Relaxed structures: HfSiC2

In HfSiC2, a fraction x of the Si atoms was replaced by Ti. Every composition used one cell of 12 atoms with 3 of these sites, and the atoms and the lattice relaxed.

HfTiC2 (P3m1), relaxed in LDA (GPAW):
{"group": "P3m1", "cell": {"a": 3.685, "c": 4.418}, "sites": [["C", "1b", "1/3", "2/3", 0.4455], ["C", "1c", "2/3", "1/3", 0.938], ["Hf", "1c", "2/3", "1/3", 0.4343], ["Ti", "1b", "1/3", "2/3", 0.9323]]}
